Computed properties of Ga2Al2TeSe5 (Cm)

Ga2Al2TeSe5 was built from GaAlSe3 (Cmc21) by replacing 16.7% of the Se by Te in an ordered pattern.

Our DFT code relaxed the cell in r2SCAN+D3(BJ), with our DFT code's soft PAW datasets, plane waves to 500 eV, Gaussian smearing of 0.02 eV. A copy was also relaxed with the hybrid HSE06+D3(BJ) (our DFT code) and rVV10 (our DFT code).

Computing times, on virtual CPUs of a shared AMD EPYC server
Method | k-points | One run
r2SCAN+D3(BJ) (our DFT code) | 7×4×7 | 2.7 min on 1 CPU
rVV10 (our DFT code) | 7×4×7 | 1.8 min on 1 CPU
r2SCAN+D4 (VASP) | 7×4×7 | not given
DD-r2SCANH (VASP) | 4×2×4 | not given
HSE06+D3(BJ) (our DFT code) | 4×3×4 | 77 s on 2 CPUs
One run is the wall time to compute the 10-atom cell from scratch, at fixed geometry with those k-points, plus any analysis of its bands, orbitals and charges, which differs between methods. One run of DD-r2SCANH (VASP) leaves out the run for its permittivity. Semilocal runs correct the energies, forces and stresses of HSE06+D3(BJ) (our DFT code) for a coarse k-mesh, and a single run's time leaves them out.

Spin-orbit coupling is left out of the properties listed below, though the crystal holds Te. HSE06+D3(BJ) (our DFT code): In tests on layered crystals, this functional made a layer's own lattice about 1% too small, and put the layers about 3% too close. The HSE06+D3(BJ) k-mesh is coarse, which can put its gap about 0.05 eV off.

Property | r2SCAN+D3(BJ) | HSE06+D3(BJ) | rVV10
Band gap (eV) | 1.47 | 1.76 | 0.82
Formation energy (eV/atom) | −0.742 | −0.751 | −0.587
Volume per atom (Å³) | 23.93 | 22.75 | 24.97
Bulk modulus (GPa) | n/a | n/a | 36

In r2SCAN+D3(BJ) the gap is indirect; the valence edge is mainly Te p.

At 0 K, r2SCAN+D3(BJ) finds no imaginary vibration at the zone centre. Its r2SCAN+D3(BJ) energy of mixing from GaAlSe3 and GaAlTe3 in the Cmc21 structure is +23 meV/atom.

The crystal is monoclinic (Cm). Its primitive cell in JSON:
{"lattice_angstrom": [[3.841, 0.0, 0.0], [0.0, 0.1781, 6.3182], [1.9205, -9.8687, -0.2723]], "species": ["Al", "Al", "Ga", "Ga", "Te", "Se", "Se", "Se", "Se", "Se"], "fractional": [[0.3311, 0.5506, 0.3378], [0.6734, 0.0822, 0.6532], [0.1234, 0.5078, 0.7532], [0.877, 0.9828, 0.246], [0.1012, 0.9035, 0.7976], [0.8904, 0.3547, 0.2191], [0.231, 0.2978, 0.5379], [0.7726, 0.792, 0.4549], [0.4294, 0.8059, 0.1411], [0.5705, 0.3555, 0.8591]]}